Relaxed structures: La4O3S3

Hydrostatic pressure was applied to La4O3S3. The atoms and the lattice relaxed at each pressure.

La4O3S3 (P2/m), at 1.5 GPa, relaxed in PBEsol (VASP):
{"group": "P2/m", "cell": {"a": 6.614, "b": 3.882, "c": 8.125, "beta": 97.38}, "sites": [["La", "2m", 0.2032, 0, 0.6631], ["La", "2n", 0.2957, 0.5, 0.1218], ["O", "1f", 0, 0.5, 0.5], ["O", "2n", 0.3419, 0.5, 0.8354], ["S", "1a", 0, 0, 0], ["S", "2m", 0.3506, 0, 0.3517]]}

La4O3S3 (P2/m), at 3 GPa, relaxed in PBEsol (VASP):
{"group": "P2/m", "cell": {"a": 6.529, "b": 3.873, "c": 8.095, "beta": 97.07}, "sites": [["La", "2m", 0.1999, 0, 0.6648], ["La", "2n", 0.2954, 0.5, 0.1237], ["O", "1f", 0, 0.5, 0.5], ["O", "2n", 0.3403, 0.5, 0.8358], ["S", "1a", 0, 0, 0], ["S", "2m", 0.3486, 0, 0.3532]]}

La4O3S3 (P2/m), at 4.5 GPa, relaxed in PBEsol (VASP):
{"group": "P2/m", "cell": {"a": 6.454, "b": 3.863, "c": 8.069, "beta": 96.83}, "sites": [["La", "2m", 0.197, 0, 0.6662], ["La", "2n", 0.2951, 0.5, 0.1252], ["O", "1f", 0, 0.5, 0.5], ["O", "2n", 0.3387, 0.5, 0.836], ["S", "1a", 0, 0, 0], ["S", "2m", 0.3471, 0, 0.3544]]}

La4O3S3 (P2/m), at 6 GPa, relaxed in PBEsol (VASP):
{"group": "P2/m", "cell": {"a": 6.387, "b": 3.853, "c": 8.045, "beta": 96.62}, "sites": [["La", "2m", 0.1947, 0, 0.6672], ["La", "2n", 0.2948, 0.5, 0.1264], ["O", "1f", 0, 0.5, 0.5], ["O", "2n", 0.3372, 0.5, 0.8363], ["S", "1a", 0, 0, 0], ["S", "2m", 0.346, 0, 0.3554]]}
